Relaxed structures: ZrMoSe4

In ZrMoSe4, one Se atom in 16 (next to 3 Zr) was replaced by P, Sb or Te. All runs used one cell of 24 atoms, in which the atoms and the lattice relaxed.

P substituting for Se (next to 3 Zr) in ZrMoSe4 (P-6m2), 1 in 16, relaxed in r2SCAN+rVV10:
{"group": "P3m1", "cell": {"a": 7.006, "c": 12.767}, "sites": [["Mo", "1a", 0, 0, 0.4999], ["Mo", "3d", 0.0001, 0.5, 0.4998], ["P", "1a", 0, 0, 0.1217], ["Se", "1a", 0, 0, 0.8643], ["Se", "1c", "2/3", "1/3", 0.3753], ["Se", "1c", "2/3", "1/3", 0.6243], ["Se", "3d", 0.1662, 0.3323, 0.375], ["Se", "3d", 0.1664, 0.3328, 0.6246], ["Se", "3d", 0.5005, 0.0009, 0.1367], ["Se", "3d", 0.5007, 0.0013, 0.866], ["Zr", "1c", "2/3", "1/3", 0.0019], ["Zr", "3d", 0.1664, 0.3327, 0.0021]]}

P substituting for Se (next to 3 Zr) in ZrMoSe4 (P-6m2), 1 in 16, relaxed in rVV10:
{"group": "P3m1", "cell": {"a": 7.097, "c": 12.821}, "sites": [["Mo", "1a", 0, 0, 0.4997], ["Mo", "3d", 0.0001, 0.5001, 0.4998], ["P", "1a", 0, 0, 0.1232], ["Se", "1a", 0, 0, 0.8623], ["Se", "1c", "2/3", "1/3", 0.3734], ["Se", "1c", "2/3", "1/3", 0.6261], ["Se", "3d", 0.1662, 0.3324, 0.373], ["Se", "3d", 0.1663, 0.3327, 0.6263], ["Se", "3d", 0.5003, 0.0005, 0.8648], ["Se", "3d", 0.5008, 0.0016, 0.1381], ["Zr", "1c", "2/3", "1/3", 0.0012], ["Zr", "3d", 0.1658, 0.3317, 0.0027]]}

Sb substituting for Se (next to 3 Zr) in ZrMoSe4 (P-6m2), 1 in 16, relaxed in r2SCAN+rVV10:
{"group": "P3m1", "cell": {"a": 6.927, "c": 13.337}, "sites": [["Mo", "1a", 0, 0, 0.5028], ["Mo", "3d", 0.5002, 0.0005, 0.5033], ["Sb", "1a", 0, 0, 0.1573], ["Se", "1a", 0, 0, 0.862], ["Se", "1c", "2/3", "1/3", 0.3821], ["Se", "1c", "2/3", "1/3", 0.6237], ["Se", "3d", 0.0021, 0.501, 0.129], ["Se", "3d", 0.1665, 0.3329, 0.6236], ["Se", "3d", 0.1671, 0.3342, 0.3828], ["Se", "3d", 0.5024, 0.0049, 0.8632], ["Zr", "1c", "2/3", "1/3", 0.0038], ["Zr", "3d", 0.1681, 0.3363, 0.9875]]}

Sb substituting for Se (next to 3 Zr) in ZrMoSe4 (P-6m2), 1 in 16, relaxed in rVV10:
{"group": "P3m1", "cell": {"a": 7.01, "c": 13.376}, "sites": [["Mo", "1a", 0, 0, 0.5031], ["Mo", "3d", 0.5003, 0.0007, 0.5035], ["Sb", "1a", 0, 0, 0.1601], ["Se", "1a", 0, 0, 0.86], ["Se", "1c", "2/3", "1/3", 0.3801], ["Se", "1c", "2/3", "1/3", 0.6259], ["Se", "3d", 0.0023, 0.5011, 0.131], ["Se", "3d", 0.1665, 0.333, 0.6258], ["Se", "3d", 0.1671, 0.3342, 0.381], ["Se", "3d", 0.5026, 0.0052, 0.8609], ["Zr", "1c", "2/3", "1/3", 0.0039], ["Zr", "3d", 0.1684, 0.3368, 0.9867]]}

Te substituting for Se (next to 3 Zr) in ZrMoSe4 (P-6m2), 1 in 16, relaxed in r2SCAN+rVV10:
{"group": "P3m1", "cell": {"a": 7.018, "c": 13.149}, "sites": [["Mo", "1a", 0, 0, 0.5019], ["Mo", "3d", 0.5001, 0.0003, 0.5026], ["Se", "1a", 0, 0, 0.8655], ["Se", "1c", "2/3", "1/3", 0.3808], ["Se", "1c", "2/3", "1/3", 0.6237], ["Se", "3d", 0.003, 0.5015, 0.128], ["Se", "3d", 0.1664, 0.3328, 0.6235], ["Se", "3d", 0.1672, 0.3345, 0.3812], ["Se", "3d", 0.5019, 0.0038, 0.8649], ["Te", "1a", 0, 0, 0.1462], ["Zr", "1c", "2/3", "1/3", 0.0034], ["Zr", "3d", 0.1679, 0.3358, 0.9925]]}

Te substituting for Se (next to 3 Zr) in ZrMoSe4 (P-6m2), 1 in 16, relaxed in rVV10:
{"group": "P3m1", "cell": {"a": 7.108, "c": 13.148}, "sites": [["Mo", "1a", 0, 0, 0.5018], ["Mo", "3d", 0.5002, 0.0003, 0.5025], ["Se", "1a", 0, 0, 0.8623], ["Se", "1c", "2/3", "1/3", 0.3784], ["Se", "1c", "2/3", "1/3", 0.6259], ["Se", "3d", 0.0053, 0.5026, 0.1307], ["Se", "3d", 0.1664, 0.3328, 0.6258], ["Se", "3d", 0.1673, 0.3346, 0.3789], ["Se", "3d", 0.5028, 0.0056, 0.8633], ["Te", "1a", 0, 0, 0.1475], ["Zr", "1c", "2/3", "1/3", 0.0082], ["Zr", "3d", 0.1678, 0.3357, 0.9909]]}
